Computed properties of SrSiP2 (I-42d)

This crystal was modelled from SrSiAs2 (I-42d) by replacing As by P.

The geometry is from r2SCAN (our DFT code, 500 eV cutoff) under symmetry constraints. Values from the hybrid HSE06 (VASP), PBEsol (our DFT code) and the machine-learned potential PET-OMat-S follow a separate relaxation.

Computing times, on virtual CPUs of a shared AMD EPYC server
Method | k-points | One run
r2SCAN (our DFT code) | 5×5×5 | 24 s on 1 CPU
PBEsol (our DFT code) | 5×5×5 | 20 s on 1 CPU
HSE06 (VASP) | 3×3×3 | not given
HISS (our DFT code) | 3×3×3 | 43 s on 1 CPU
PET-OMat-S | n/a | under 1 s on 1 CPU
One run is the wall time to compute the 8-atom cell from scratch, at fixed geometry with those k-points, plus any analysis of its bands, orbitals and charges, which differs between methods. Semilocal runs correct the energies, forces and stresses of HSE06 (VASP) and HISS (our DFT code) for a coarse k-mesh, and a single run's time leaves them out.

The formation energy's elemental references include orthorhombic P. The HSE06 k-mesh is coarse, which can put its gap about 0.05 eV off.

Property | r2SCAN | HSE06 | PBEsol | PET-OMat-S
Band gap (eV) | 1.51 | 1.96 | 0.96 | n/a
Formation energy (eV/atom) | −0.831 | −0.763 | −0.721 | −0.702
Volume per atom (Å³) | 23.00 | 22.87 | 22.26 | 23.19
Mean static permittivity | 15.5 | n/a | n/a | n/a
Bulk modulus (GPa) | n/a | n/a | 59 | 52
Harmonic-mean electron mass (m_e) | 0.526 | 0.526 | 0.476 | n/a
Harmonic-mean hole mass (m_e) | 0.42 | 0.40 | 0.38 | n/a
Mean electronic permittivity | 8.50 | n/a | n/a | n/a
Shear modulus (GPa) | n/a | n/a | 28 | 24
Debye temperature from elasticity (K) | n/a | n/a | 341 | 322

In r2SCAN the gap is direct; the valence edge is mainly P p; the conduction edge is mainly Si p and Sr d. The cohesive energies that follow leave out zero-point motion and spin-orbit coupling. Auxiliary-field quantum Monte Carlo (AFQMC, in our DFT code with VASP) gives a cohesive energy of 4.17 ± 0.07 eV/atom at the r2SCAN geometry, while PBEsol gives 4.35, r2SCAN gives 4.15, Hartree-Fock gives 2.36 and the RPA on Hartree-Fock's orbitals gives 3.78.

At 0 K, r2SCAN finds no imaginary vibration at the zone centre, though PET-OMat-S finds it unstable, with imaginary vibration in a supercell of 64 atoms (down to 43i cm⁻¹).

data_SrSiP2
_symmetry_space_group_name_H-M 'I-42d'
_symmetry_Int_Tables_number 122
_cell_length_a 6.849
_cell_length_b 6.849
_cell_length_c 7.846
_cell_angle_alpha 90
_cell_angle_beta 90
_cell_angle_gamma 90
loop_
_atom_site_label
_atom_site_fract_x
_atom_site_fract_y
_atom_site_fract_z
Si1 0 0 0.5
P1 0.3424 0.25 0.125
Sr1 0 0 0

Si has 4 P at 2.25 Å.